Relaxed structures: CdSnP2

Shear strain was applied to CdSnP2 between [110] and [001]. The strain is the decrease of the right angle between them, in hundredths of a radian. Only the atoms relaxed in the strained cells.

CdSnP2 (I-42d), +1.8% shear strain between [110] and [001], relaxed in HSE06 (VASP):
{"group": "Cc", "cell": {"a": 8.39, "b": 8.389, "c": 7.09, "beta": 125.24}, "sites": [["Cd", "4a", 0.3734, 0.3753, 0.5], ["P", "4a", 0.0063, 0.1298, 0.7507], ["P", "4a", 0.4959, 0.1202, 0.7493], ["Sn", "4a", 0.3744, 0.1254, 0.0001]]}

CdSnP2 (I-42d), +1.8% shear strain between [110] and [001], relaxed in PBEsol (GPAW):
{"group": "Cc", "cell": {"a": 8.316, "b": 8.315, "c": 7.058, "beta": 125.05}, "sites": [["Cd", "4a", 0.3733, 0.3753, 0.5], ["P", "4a", 0.0034, 0.1268, 0.7507], ["P", "4a", 0.4989, 0.1232, 0.7493], ["Sn", "4a", 0.3744, 0.1254, 0.0001]]}

CdSnP2 (I-42d), +1.8% shear strain between [110] and [001], relaxed in r2SCAN (VASP):
{"group": "Cc", "cell": {"a": 8.391, "b": 8.39, "c": 7.096, "beta": 125.21}, "sites": [["Cd", "4a", 0.3734, 0.3753, 0.5], ["P", "4a", 0.0056, 0.1291, 0.7507], ["P", "4a", 0.4966, 0.1209, 0.7493], ["Sn", "4a", 0.3744, 0.1254, 0.0001]]}

CdSnP2 (I-42d), +3.6% shear strain between [110] and [001], relaxed in HSE06 (VASP):
{"group": "Cc", "cell": {"a": 8.391, "b": 8.389, "c": 7.029, "beta": 124.56}, "sites": [["Cd", "4a", 0.3718, 0.3756, 0.4999], ["P", "4a", 0.0078, 0.1298, 0.7513], ["P", "4a", 0.4965, 0.1202, 0.7485], ["Sn", "4a", 0.3739, 0.1257, 0.0003]]}

CdSnP2 (I-42d), +3.6% shear strain between [110] and [001], relaxed in PBEsol (GPAW):
{"group": "Cc", "cell": {"a": 8.317, "b": 8.315, "c": 6.997, "beta": 124.37}, "sites": [["Cd", "4a", 0.3716, 0.3756, 0.4999], ["P", "4a", 0.0049, 0.1267, 0.7513], ["P", "4a", 0.4997, 0.1232, 0.7485], ["Sn", "4a", 0.3739, 0.1257, 0.0003]]}

CdSnP2 (I-42d), +3.6% shear strain between [110] and [001], relaxed in r2SCAN (VASP):
{"group": "Cc", "cell": {"a": 8.392, "b": 8.39, "c": 7.035, "beta": 124.53}, "sites": [["Cd", "4a", 0.3717, 0.3757, 0.4999], ["P", "4a", 0.007, 0.129, 0.7513], ["P", "4a", 0.4973, 0.121, 0.7485], ["Sn", "4a", 0.3739, 0.1258, 0.0003]]}

CdSnP2 (I-42d), +5.4% shear strain between [110] and [001], relaxed in HSE06 (VASP):
{"group": "Cc", "cell": {"a": 8.392, "b": 8.389, "c": 6.968, "beta": 123.87}, "sites": [["Cd", "4a", 0.3702, 0.376, 0.4998], ["P", "4a", 0.0092, 0.1297, 0.7519], ["P", "4a", 0.4971, 0.1203, 0.7476], ["Sn", "4a", 0.3734, 0.1261, 0.0007]]}

CdSnP2 (I-42d), +5.4% shear strain between [110] and [001], relaxed in PBEsol (GPAW):
{"group": "Cc", "cell": {"a": 8.318, "b": 8.315, "c": 6.937, "beta": 123.68}, "sites": [["Cd", "4a", 0.3698, 0.3758, 0.4997], ["P", "4a", 0.0003, 0.3767, 0.2477], ["P", "4a", 0.0064, 0.1266, 0.7518], ["Sn", "4a", 0.3734, 0.1261, 0.0008]]}

CdSnP2 (I-42d), +5.4% shear strain between [110] and [001], relaxed in r2SCAN (VASP):
{"group": "Cc", "cell": {"a": 8.393, "b": 8.39, "c": 6.974, "beta": 123.84}, "sites": [["Cd", "4a", 0.3701, 0.376, 0.4997], ["P", "4a", 0.0085, 0.1289, 0.7519], ["P", "4a", 0.498, 0.1211, 0.7477], ["Sn", "4a", 0.3735, 0.1262, 0.0007]]}
